Relaxed structures: ZrSnS4

In ZrSnS4, one Zr atom in 4 was replaced by Ti or V. All runs used one cell of 24 atoms, in which the atoms and the lattice relaxed.

ZrSnS4 (P-3m1), relaxed in r2SCAN+D3(BJ) (our DFT code):
{"group": "P-3m1", "cell": {"a": 3.667, "c": 11.763}, "sites": [["S", "2d", "1/3", "2/3", 0.376], ["S", "2d", "1/3", "2/3", 0.8774], ["Sn", "1b", 0, 0, 0.5], ["Zr", "1a", 0, 0, 0]]}

ZrSnS4 (P-3m1), relaxed in rVV10 (our DFT code):
{"group": "P-3m1", "cell": {"a": 3.722, "c": 11.672}, "sites": [["S", "2d", "1/3", "2/3", 0.1243], ["S", "2d", "1/3", "2/3", 0.6281], ["Sn", "1b", 0, 0, 0.5], ["Zr", "1a", 0, 0, 0]]}

ZrSnS4 (P-3m1), relaxed in LDA (SIESTA):
{"group": "P-3m1", "cell": {"a": 3.631, "c": 11.217}, "sites": [["S", "2d", "1/3", "2/3", 0.3669], ["S", "2d", "1/3", "2/3", 0.8715], ["Sn", "1b", 0, 0, 0.5], ["Zr", "1a", 0, 0, 0]]}

Ti substituting for Zr in ZrSnS4 (P-3m1), 1 in 4, relaxed in r2SCAN+D3(BJ) (our DFT code):
{"group": "P-3m1", "cell": {"a": 7.274, "c": 11.732}, "sites": [["S", "2d", "1/3", "2/3", 0.3745], ["S", "2d", "1/3", "2/3", 0.8764], ["S", "6i", 0.1601, 0.3203, 0.12], ["S", "6i", 0.1667, 0.3334, 0.6251], ["Sn", "1b", 0, 0, 0.5], ["Sn", "3f", 0, 0.5, 0.5], ["Ti", "1a", 0, 0, 0], ["Zr", "3e", 0, 0.5, 0]]}

Ti substituting for Zr in ZrSnS4 (P-3m1), 1 in 4, relaxed in rVV10 (our DFT code):
{"group": "P-3m1", "cell": {"a": 7.386, "c": 11.643}, "sites": [["S", "2d", "1/3", "2/3", 0.3704], ["S", "2d", "1/3", "2/3", 0.8749], ["S", "6i", 0.1603, 0.3207, 0.1216], ["S", "6i", 0.1667, 0.3333, 0.6291], ["Sn", "1b", 0, 0, 0.5], ["Sn", "3f", 0, 0.5, 0.5], ["Ti", "1a", 0, 0, 0], ["Zr", "3e", 0, 0.5, 0]]}

Ti substituting for Zr in ZrSnS4 (P-3m1), 1 in 4, relaxed in LDA (SIESTA):
{"group": "P-3m1", "cell": {"a": 7.205, "c": 11.184}, "sites": [["S", "2d", "1/3", "2/3", 0.3654], ["S", "2d", "1/3", "2/3", 0.8706], ["S", "6i", 0.1602, 0.3203, 0.1258], ["S", "6i", 0.1666, 0.3333, 0.6343], ["Sn", "1b", 0, 0, 0.5], ["Sn", "3f", 0, 0.5, 0.5], ["Ti", "1a", 0, 0, 0], ["Zr", "3e", 0, 0.5, 0]]}

V substituting for Zr in ZrSnS4 (P-3m1), 1 in 4, spin-polarized, relaxed in r2SCAN+D3(BJ) (our DFT code):
{"group": "P-3m1", "cell": {"a": 7.251, "c": 11.715}, "sites": [["S", "2d", "1/3", "2/3", 0.3739], ["S", "2d", "1/3", "2/3", 0.8758], ["S", "6i", 0.1584, 0.3168, 0.1194], ["S", "6i", 0.1667, 0.3334, 0.6256], ["Sn", "1b", 0, 0, 0.5], ["Sn", "3f", 0, 0.5, 0.5], ["V", "1a", 0, 0, 0], ["Zr", "3e", 0, 0.5, 0]]}

V substituting for Zr in ZrSnS4 (P-3m1), 1 in 4, spin-polarized, relaxed in rVV10 (our DFT code):
{"group": "P-3m1", "cell": {"a": 7.358, "c": 11.616}, "sites": [["S", "2d", "1/3", "2/3", 0.3696], ["S", "2d", "1/3", "2/3", 0.874], ["S", "6i", 0.1582, 0.3165, 0.1213], ["S", "6i", 0.1667, 0.3334, 0.6298], ["Sn", "1b", 0, 0, 0.5], ["Sn", "3f", 0, 0.5, 0.5], ["V", "1a", 0, 0, 0], ["Zr", "3e", 0, 0.5, 0]]}

V substituting for Zr in ZrSnS4 (P-3m1), 1 in 4, spin-polarized, relaxed in LDA (SIESTA):
{"group": "P-3m1", "cell": {"a": 7.17, "c": 11.143}, "sites": [["S", "2d", "1/3", "2/3", 0.3641], ["S", "2d", "1/3", "2/3", 0.8693], ["S", "6i", 0.1575, 0.315, 0.1257], ["S", "6i", 0.1666, 0.3333, 0.6353], ["Sn", "1b", 0, 0, 0.5], ["Sn", "3f", 0, 0.5, 0.5], ["V", "1a", 0, 0, 0], ["Zr", "3e", 0, 0.5, 0]]}
